Relaxed structures: Cu2CdSnTe2S2

The amount of Ga in Cu2CdSnTe2S2 was varied, by putting it in place of one Cd atom in cells of 64 and 40 atoms. In each cell the atoms and the lattice relaxed.

Ga substituting for Cd in Cu2CdSnTe2S2 (Fmm2), 12.5% Ga, relaxed in PBEsol:
{"group": "Fmm2", "cell": {"a": 16.485, "b": 16.626, "c": 23.088}, "sites": [["Cd", "4a", 0, 0, 0.5104], ["Cd", "8b", 0.25, 0.25, 0.0118], ["Cd", "8c", 0, 0.2498, 0.2619], ["Cd", "8d", 0.2491, 0, 0.7636], ["Cu", "16e", 0.1229, 0.1219, 0.1143], ["Cu", "16e", 0.1237, 0.1249, 0.8663], ["Cu", "16e", 0.1246, 0.125, 0.6157], ["Cu", "16e", 0.1257, 0.1255, 0.3647], ["Ga", "4a", 0, 0, 0.0083], ["S", "8c", 0, 0.1165, 0.0671], ["S", "8c", 0, 0.1199, 0.8211], ["S", "8c", 0, 0.1201, 0.3218], ["S", "8c", 0, 0.1282, 0.5715], ["S", "16e", 0.2486, 0.131, 0.8218], ["S", "16e", 0.2497, 0.1206, 0.0722], ["Sn", "4a", 0, 0, 0.2564], ["Sn", "4a", 0, 0, 0.7553], ["Sn", "8b", 0.25, 0.25, 0.2543], ["Sn", "8c", 0, 0.2491, 0.007], ["Sn", "8d", 0.2492, 0, 0.508], ["Te", "8d", 0.1196, 0, 0.9322], ["Te", "8d", 0.1249, 0, 0.4284], ["Te", "8d", 0.1281, 0, 0.6797], ["Te", "8d", 0.1285, 0, 0.1813], ["Te", "16e", 0.1213, 0.2483, 0.1777], ["Te", "16e", 0.1269, 0.2497, 0.4297]]}

Ga substituting for Cd in Cu2CdSnTe2S2 (Fmm2), 20% Ga, relaxed in PBEsol:
{"group": "C2", "cell": {"a": 18.453, "b": 11.553, "c": 13.016, "beta": 134.62}, "sites": [["Cd", "4c", 0.1007, 0.6742, 0.2989], ["Cd", "4c", 0.2008, 0.1785, 0.1024], ["Cu", "2a", 0, 0.4698, 0], ["Cu", "2a", 0, 0.9687, 0], ["Cu", "4c", 0.0964, 0.9741, 0.7939], ["Cu", "4c", 0.0994, 0.4666, 0.7975], ["Cu", "4c", 0.195, 0.9721, 0.5971], ["Cu", "4c", 0.1985, 0.465, 0.5996], ["Ga", "2b", 0, 0.1822, 0.5], ["S", "4c", 0.0451, 0.0583, 0.8943], ["S", "4c", 0.0544, 0.5538, 0.9047], ["S", "4c", 0.141, 0.0667, 0.6886], ["S", "4c", 0.1442, 0.5562, 0.6919], ["S", "4c", 0.2457, 0.0528, 0.4936], ["Sn", "2b", 0, 0.6879, 0.5], ["Sn", "4c", 0.1028, 0.1843, 0.3003], ["Sn", "4c", 0.2004, 0.6885, 0.0964], ["Te", "4c", 0.0475, 0.3334, 0.4037], ["Te", "4c", 0.0512, 0.8388, 0.3967], ["Te", "4c", 0.1491, 0.8401, 0.2006], ["Te", "4c", 0.1526, 0.3458, 0.2013], ["Te", "4c", 0.249, 0.8466, 0.9925]]}

Ga substituting for Cd in Cu2CdSnTe2S2 (Fmm2), 20% Ga, relaxed in r2SCAN+rVV10:
{"group": "C2", "cell": {"a": 18.565, "b": 11.52, "c": 13.105, "beta": 134.6}, "sites": [["Cd", "4c", 0.103, 0.6733, 0.3006], ["Cd", "4c", 0.2013, 0.1784, 0.1027], ["Cu", "2a", 0, 0.4692, 0], ["Cu", "2a", 0, 0.9678, 0], ["Cu", "4c", 0.0966, 0.9737, 0.794], ["Cu", "4c", 0.0984, 0.466, 0.7964], ["Cu", "4c", 0.1942, 0.9717, 0.5965], ["Cu", "4c", 0.1987, 0.4652, 0.6005], ["Ga", "2b", 0, 0.1811, 0.5], ["S", "4c", 0.0438, 0.0602, 0.8927], ["S", "4c", 0.0535, 0.5552, 0.9034], ["S", "4c", 0.1409, 0.0692, 0.6887], ["S", "4c", 0.1422, 0.5582, 0.6896], ["S", "4c", 0.2423, 0.0543, 0.4889], ["Sn", "2b", 0, 0.6887, 0.5], ["Sn", "4c", 0.1016, 0.1854, 0.2995], ["Sn", "4c", 0.1999, 0.6868, 0.0949], ["Te", "4c", 0.0481, 0.3322, 0.4047], ["Te", "4c", 0.0509, 0.8369, 0.3966], ["Te", "4c", 0.1498, 0.8388, 0.1992], ["Te", "4c", 0.1526, 0.3448, 0.2025], ["Te", "4c", 0.2491, 0.8462, 0.9937]]}
